Relaxed structures: SrZn3Ga9

One point defect at a time was put into SrZn3Ga9: Ga vacancy (next to 8 Ga, 2 Sr and 2 Zn); Ga vacancy (next to 10 Ga, 1 Sr and 3 Zn); Sr interstitial. The perfect cell has 26 atoms. Its lattice was held, and the atoms relaxed.

SrZn3Ga9 (P-1), relaxed in PBEsol:
{"group": "P-1", "cell": {"a": 5.082, "b": 6.709, "c": 7.903, "alpha": 83.03, "beta": 71.25, "gamma": 67.84}, "sites": [["Ga", "1c", 0, 0.5, 0], ["Ga", "2i", 0.0049, 0.3541, 0.6401], ["Ga", "2i", 0.2776, 0.2212, 0.2326], ["Ga", "2i", 0.3568, 0.6461, 0.6394], ["Ga", "2i", 0.4884, 0.7789, 0.2317], ["Sr", "1a", 0, 0, 0], ["Zn", "1b", 0, 0, 0.5], ["Zn", "1e", 0.5, 0.5, 0], ["Zn", "1f", 0.5, 0, 0.5]]}

A neutral Ga vacancy (next to 8 Ga, 2 Sr and 2 Zn) in SrZn3Ga9 (P-1), 26-atom cell, relaxed in PBEsol:
25
Lattice="-2.8654 0 -6.0747 -2.5375 7.4833 0.1301 7.2845 0 -6.5951" pbc="T T T"
Ga 4.544 2.589 -10.475
Ga 1.977 4.854 -10.351
Zn 5.715 0.067 -9.67
Zn -1.624 7.417 -9.204
Ga 4.659 4.716 -8.661
Ga 2.114 2.629 -8.524
Ga -0.453 4.894 -8.4
Ga 4.588 1.675 -7.881
Ga 2.161 5.772 -7.815
Ga -0.322 1.755 -7.61
Ga -2.95 5.738 -7.416
Zn 6.017 3.611 -6.499
Zn 3.478 3.742 -6.4
Zn 0.94 3.873 -6.301
Zn -1.597 3.742 -6.14
Sr -0.305 7.426 -6.137
Ga 4.796 1.711 -4.985
Ga -0.243 1.746 -4.863
Ga 2.368 5.808 -4.919
Ga -2.872 5.729 -4.67
Ga 2.298 2.767 -4.139
Ga -0.219 4.775 -4.004
Ga 1.105 0 -3.167
Ga -0.108 2.708 -2.2
Sr -0.023 0.058 -0.068

A neutral Ga vacancy (next to 10 Ga, 1 Sr and 3 Zn) in SrZn3Ga9 (P-1), 26-atom cell, relaxed in PBEsol:
25
Lattice="-2.8654 0 -6.0747 -2.5375 7.4833 0.1301 7.2845 0 -6.5951" pbc="T T T"
Zn 3.22 3.594 -12.404
Ga 2.017 4.8 -10.323
Ga 3.297 0.21 -9.531
Ga 2.174 2.733 -8.574
Ga -0.488 4.727 -8.418
Ga 4.667 1.84 -7.812
Ga 2.18 5.822 -7.808
Ga -0.309 1.746 -7.67
Ga -2.946 5.714 -7.325
Zn 3.515 3.875 -6.416
Zn 0.96 3.819 -6.347
Sr -0.333 7.392 -6.199
Sr -2.859 0.078 -6.067
Zn -1.611 3.636 -6.126
Ga 4.69 1.731 -5.093
Ga -0.247 1.781 -4.885
Ga 2.296 5.703 -4.936
Ga -2.838 5.65 -4.62
Ga 2.291 2.628 -4.218
Ga -0.283 4.712 -4.015
Zn -1.447 0.237 -3.081
Zn 1.102 7.248 -3.117
Ga -1.443 7.443 -3.044
Ga -0.179 2.715 -2.203
Ga -2.551 4.745 -2.052
